Relaxed structures: CdMnTe2

A uniaxial stress strained CdMnTe2 along [0001]. Positive strain is tensile. The atoms and the rest of the lattice relaxed, so that the only stress is the imposed one.

CdMnTe2 (P-3m1), -1% uniaxial strain along [0001], spin-polarized, relaxed in LDA (Quantum ESPRESSO):
{"group": "P-3m1", "cell": {"a": 4.085, "c": 6.616}, "sites": [["Cd", "1b", 0, 0, 0.5], ["Mn", "1a", 0, 0, 0], ["Te", "2d", "1/3", "2/3", 0.2235]]}

CdMnTe2 (P-3m1), -2% uniaxial strain along [0001], spin-polarized, relaxed in LDA (Quantum ESPRESSO):
{"group": "P-3m1", "cell": {"a": 4.102, "c": 6.549}, "sites": [["Cd", "1b", 0, 0, 0.5], ["Mn", "1a", 0, 0, 0], ["Te", "2d", "1/3", "2/3", 0.2234]]}

CdMnTe2 (P-3m1), -3% uniaxial strain along [0001], spin-polarized, relaxed in LDA (Quantum ESPRESSO):
{"group": "P-3m1", "cell": {"a": 4.117, "c": 6.482}, "sites": [["Cd", "1b", 0, 0, 0.5], ["Mn", "1a", 0, 0, 0], ["Te", "2d", "1/3", "2/3", 0.2231]]}

CdMnTe2 (P-3m1), -3% uniaxial strain along [0001], other dimensions held, spin-polarized, relaxed in LDA (Quantum ESPRESSO):
{"group": "P-3m1", "cell": {"a": 4.068, "c": 6.482}, "sites": [["Cd", "1b", 0, 0, 0.5], ["Mn", "1a", 0, 0, 0], ["Te", "2d", "1/3", "2/3", 0.2217]]}
